Hexagonal Hf2Cr3Ir from first principles

The starting structure is that of Hf2V3Ru (P63/mmc), with V replaced by Cr, and Ru replaced by Ir.

VASP relaxed the atoms and the lattice in PBE, with PBE PAW potentials (Cr_pv, Hf_pv, Ir), a 520 eV cutoff, Gaussian smearing of 0.1 eV and 6×6×3 k-points along the computed cell's own vectors. The spins are collinear and spin–orbit coupling is left out, so no moment has an orbital part. An atom's moment is the part within a sphere round it, so the atoms' moments needn't add up to the cell's.

Computing times, on virtual CPUs of a shared Intel Xeon server
Method | k-points | Work | Runs | Total CPU time
PBE (VASP) | 6×6×3 | 1 cell of 12 atoms, relaxed | 6 | 2.9 h
A total includes any relaxation, mostly from another method's geometry, and further runs for band edges, spin states, other properties or references, whose cells and meshes can differ.

The PBE formation energy is against the pure elements, each relaxed by the same method, and has no fitted corrections. In a test on known compounds, such values lay typically 0.05 eV per atom from measured enthalpies, and over 0.18 in one case of ten. It doesn't show whether the crystal is stable against other compounds.

Net spin moment of the 12-atom cell: PBE gives 0.00 μB
Formation energy: PBE gives −0.379 eV/atom
Volume: PBE gives 15.21 Å³ per atom

In PBE the state given has no atom with a moment of 0.1 μB or more, and no gap or one of under 0.1 eV. Its spins started with sizes of 3 μB on Cr. The crystal was first relaxed from a start with parallel spins, and two other patterns of signs were then tried at that geometry. Both ended with much the same moments as the first. An order that wasn't tried may lie lower. The relaxation kept the symmetry of the atoms and their starting spins. Any distortions of under 0.02 Å were then averaged out.

The crystal is hexagonal, P63/mmc (No. 194), with a = 4.952 Å, c = 8.593 Å. These and the sites are of the conventional cell, and the computed one has 12 atoms.

Element | Site | Position | Spin moment in PBE (μB)
Cr | 6h | 0.3519, 0.1760, 1/4 | 0.00
Hf | 4f | 1/3, 2/3, 0.0641 | 0.00
Ir | 2a | 0, 0, 0 | 0.00